Cubic Ag2MnI6 from first principles

Ag2MnI6 was modelled from K2MnCl6 (Fm-3m) by replacing Cl by I, then replacing K by Ag.

Our DFT code relaxed the cell in r2SCAN, with our DFT code's soft PAW datasets, plane waves to 500 eV, Gaussian smearing of 0.1 eV. That geometry also served for the hybrid HSE06 (our DFT code). A copy was also relaxed with PBEsol (our DFT code).

Computing times, on virtual CPUs of a shared Intel Xeon server
Method | k-points | One run
r2SCAN (our DFT code) | 5×5×5 | 2 min on 1 CPU
r2SCAN (GPAW) | 5×5×5 | not given
PBEsol (our DFT code) | 5×5×5 | 68 s on 1 CPU
r2SCAN (our DFT code, second run) | 5×5×5 | 75 s on 1 CPU
MS1 (VASP) | 5×5×5 | not given
HSEsol (our DFT code) | 3×3×3 | 89 s on 4 CPUs
HSE06 (our DFT code) | 5×5×5 | 63 s on 16 CPUs
PBEsol+DMFT (w2dynamics) | 6×6×6 | not given
One run is the wall time to compute the 9-atom cell from scratch, at fixed geometry with those k-points, plus any analysis of its bands, orbitals and charges, which differs between methods. DMFT's k-points and times are for primitive cells, which can have fewer atoms, and one run covers its bands and all the iterations of its loop.

A machine-learned potential finds that this structure, once disturbed, distorts and gains at least 316 meV per atom. r2SCAN tends to overstate a metal's moments. The formation energy's elemental references include the I2 molecule and antiferromagnetic fcc Mn. HSE06 tends to make a metal's bands too wide and its moments too large, so a GGA is often nearer to measurement. The density of states is a broadened average over interpolated bands, and can be 20% or more from the value at the Fermi level itself. Bulk Ag2MnI6 was computed with parallel spins. At its relaxed geometry under PBEsol, the lower of two antiparallel starts ends within 15 meV per magnetic atom, so the true order is left open.

The crystal is cubic (Fm-3m). Its primitive cell in extended XYZ format, in Å:
9
Lattice="0 5.4158 5.4158 5.4158 0 5.4158 5.4158 5.4158 0" pbc="T T T"
I 2.673 5.416 5.416
I 8.158 5.416 5.416
I 5.416 2.673 5.416
I 5.416 8.158 5.416
I 5.416 5.416 2.673
I 5.416 5.416 8.158
Ag 2.708 2.708 2.708
Ag 8.124 8.124 8.124
Mn 0 0 0

At 0 K, PBEsol finds it unstable, with imaginary vibration at the zone centre (down to 90i cm⁻¹).

Method | Formation energy (eV/atom) | Spin moment per atom (μB) | Volume per atom (Å³) | Density of states at E_F (states/eV per atom)
r2SCAN | −0.180 | 0.35 | 35.30 | 0.38
HSE06 | n/a | 0.34 | n/a | 0.30
PBEsol | −0.043 | 0.35 | 32.22 | 0.40

It has no band gap in r2SCAN, and the states at the Fermi level are mainly I p. It has none in HSE06 either. Dynamical mean-field theory (PBEsol+DMFT in w2dynamics; U = 6.8 eV and J = 0.76 eV on Mn d; a static U of 3 eV on I p) describes the paramagnet at 600 K. Such results depend on U and J, and a gap is typically 0.6 eV off. The paramagnet is an insulator, whose states are 0% Mn d just below the gap and 30% just above. It has a gap of about 0.2 eV and unscreened d moments of up to 3.7 μB.